Relaxed structures: ScGa3

In ScGa3, every Sc atom was replaced by Y, Zr or Lu. Each began in the structure of ScGa3, and the atoms and the lattice relaxed within its symmetry.

ScGa3 (Pm-3m), relaxed in LAK (VASP):
{"group": "Pm-3m", "cell": {"a": 4.136}, "sites": [["Ga", "3c", 0, 0.5, 0.5], ["Sc", "1a", 0, 0, 0]]}

ZrGa3 (Pm-3m), relaxed in r2SCAN (VASP):
{"group": "Pm-3m", "cell": {"a": 4.092}, "sites": [["Ga", "3c", 0, 0.5, 0.5], ["Zr", "1a", 0, 0, 0]]}

ZrGa3 (Pm-3m), relaxed in PBEsol (VASP):
{"group": "Pm-3m", "cell": {"a": 4.066}, "sites": [["Ga", "3c", 0, 0.5, 0.5], ["Zr", "1a", 0, 0, 0]]}

ZrGa3 (Pm-3m), relaxed in LDA (GPAW):
{"group": "Pm-3m", "cell": {"a": 4.025}, "sites": [["Ga", "3c", 0, 0.5, 0.5], ["Zr", "1a", 0, 0, 0]]}

ZrGa3 (Pm-3m), relaxed in LAK (VASP):
{"group": "Pm-3m", "cell": {"a": 4.149}, "sites": [["Ga", "3c", 0, 0.5, 0.5], ["Zr", "1a", 0, 0, 0]]}

LuGa3 (Pm-3m), relaxed in LAK (VASP):
{"group": "Pm-3m", "cell": {"a": 4.219}, "sites": [["Ga", "3c", 0, 0.5, 0.5], ["Lu", "1a", 0, 0, 0]]}

YGa3 (Pm-3m), held on the lattice of ScGa3, relaxed in r2SCAN (VASP):
{"group": "Pm-3m", "cell": {"a": 4.083}, "sites": [["Ga", "3c", 0, 0.5, 0.5], ["Y", "1a", 0, 0, 0]]}

YGa3 (Pm-3m), held on the lattice of ScGa3, relaxed in PBEsol (VASP):
{"group": "Pm-3m", "cell": {"a": 4.054}, "sites": [["Ga", "3c", 0, 0.5, 0.5], ["Y", "1a", 0, 0, 0]]}

YGa3 (Pm-3m), held on the lattice of ScGa3, relaxed in LDA (GPAW):
{"group": "Pm-3m", "cell": {"a": 4.007}, "sites": [["Ga", "3c", 0, 0.5, 0.5], ["Y", "1a", 0, 0, 0]]}

YGa3 (Pm-3m), held on the lattice of ScGa3, relaxed in LAK (VASP):
{"group": "Pm-3m", "cell": {"a": 4.136}, "sites": [["Ga", "3c", 0, 0.5, 0.5], ["Y", "1a", 0, 0, 0]]}
